Crystal record: Lu2Ge2Te5 (P-3m1)

This crystal was built from Sc2Ge2Te5 (P-3m1; itself made from Ge2Sb2Te5 by substitution) by replacing Sc by Y, then replacing Y by Lu.

How was it computed?
We optimised the atoms and lattice with plane-wave rev-vdW-DF2 in VASP, keeping the symmetry. We then ran the hybrid HSE06@PBE (GPAW) on the result.

Computing times, on virtual CPUs of a shared server
Method | k-points | One run
rev-vdW-DF2 (VASP) | 9×9×2 | not given
r2SCAN (GPAW) | 9×9×2 | 4.6 min on 8 CPUs
HSE06@PBE (GPAW) | 5×5×1 | 82 s on 4 CPUs
One run is the wall time to compute the 9-atom cell from scratch, at fixed geometry with those k-points, plus any analysis of its bands, orbitals and charges, which differs between methods.

Spin-orbit coupling is left out of the properties listed below, though the crystal holds Te.

Where are the atoms?
The crystal is trigonal (P-3m1). Its primitive cell in extended XYZ format, in Å:
9
Lattice="2.1267 -3.6836 0 2.1267 3.6836 0 0 0 17.2987" pbc="T T T"
Lu 0 0 11.862
Lu 0 0 5.437
Ge 2.127 -1.228 15.602
Ge 2.127 1.228 1.696
Te 0 0 0
Te 2.127 1.228 13.843
Te 2.127 -1.228 3.455
Te 2.127 -1.228 10.284
Te 2.127 1.228 7.015

Lu has 6 Te at 2.92 to 3.16 Å; Ge has 6 Te at 2.98 to 3.02 Å.

What does the calculation predict?
Band gap (eV): rev-vdW-DF2 gives 0.90, HSE06@PBE gives 1.24
Formation energy (eV/atom): rev-vdW-DF2 gives −0.735
Volume per atom (Å³): rev-vdW-DF2 gives 30.11
Harmonic-mean hole mass (m_e): rev-vdW-DF2 gives 0.91

In rev-vdW-DF2 the gap is nearly direct; the valence edge is mainly Te p; the conduction edge is mainly Ge p. Local-orbital rev-vdW-DF2 in the program CP2K has no result, as its relaxation didn't settle in 14 steps.